Li2ReBr6 (P-31m)

The starting structure is a calculated one, made by putting other elements into a structure from the Materials Project or the Crystallography Open Database and relaxing it with the learned potential PET-OMat.

Our DFT code relaxed the cell in r2SCAN+rVV10, with our DFT code's soft PAW datasets, plane waves to 500 eV, Gaussian smearing of 0.02 eV. That geometry also served for the hybrid HSE06 (VASP). A copy was also relaxed with rVV10 (our DFT code).

Computing times, on virtual CPUs of a shared AMD EPYC server
Method | k-points | One run
r2SCAN+rVV10 (our DFT code) | 5×5×5 | 42 s on 2 CPUs
r2SCAN+rVV10 (VASP) | 5×5×5 | not given
rVV10 (our DFT code) | 5×5×5 | 44 s on 1 CPU
r2SCAN (our DFT code) | 5×5×5 | 51 s on 1 CPU
HISS (our DFT code) | 3×3×3 | 97 s on 1 CPU
HSE06 (VASP) | 3×3×3 | not given
HSE06 (our DFT code) | 3×3×3 | 79 s on 1 CPU
One run is the wall time to compute the 9-atom cell from scratch, at fixed geometry with those k-points, plus any analysis of its bands, orbitals and charges, which differs between methods. Semilocal runs correct the energies, forces and stresses of HISS (our DFT code), HSE06 (VASP) and HSE06 (our DFT code) for a coarse k-mesh, and a single run's time leaves them out.

Spin-orbit coupling is left out of the properties listed below, though the crystal holds Re. The formation energy's elemental references include the Br2 molecule. The HSE06 k-mesh is coarse, which can put its gap about 0.05 eV off. Bulk Li2ReBr6 was computed with parallel spins. At its relaxed geometry under rVV10, the lower of two antiparallel starts ends about 25 meV per magnetic atom lower, so the moment, gap and stability given are not the ground state's.

data_Li2ReBr6
_symmetry_space_group_name_H-M 'P-31m'
_symmetry_Int_Tables_number 162
_cell_length_a 6.541
_cell_length_b 6.541
_cell_length_c 6.221
_cell_angle_alpha 90
_cell_angle_beta 90
_cell_angle_gamma 120
loop_
_atom_site_label
_atom_site_fract_x
_atom_site_fract_y
_atom_site_fract_z
Li1 0.3333 0.6667 0
Br1 0 0.314 0.2361
Re1 0 0 0

At 0 K, rVV10 finds no imaginary vibration at the zone centre.

Method | Band gap (eV) | Formation energy (eV/atom) | Spin moment per atom (μB) | Volume per atom (Å³)
r2SCAN+rVV10 | 1.57 | −1.230 | 0.33 | 25.61
HSE06 | 2.50 | n/a | 0.33 | n/a
rVV10 | 0.81 | −1.130 | 0.33 | 25.80

In r2SCAN+rVV10 the valence edge is mainly Br p and Re d; the conduction edge is mainly Re d. The hybrid HISS in our DFT code disagrees on the band gap, giving 3.32 eV.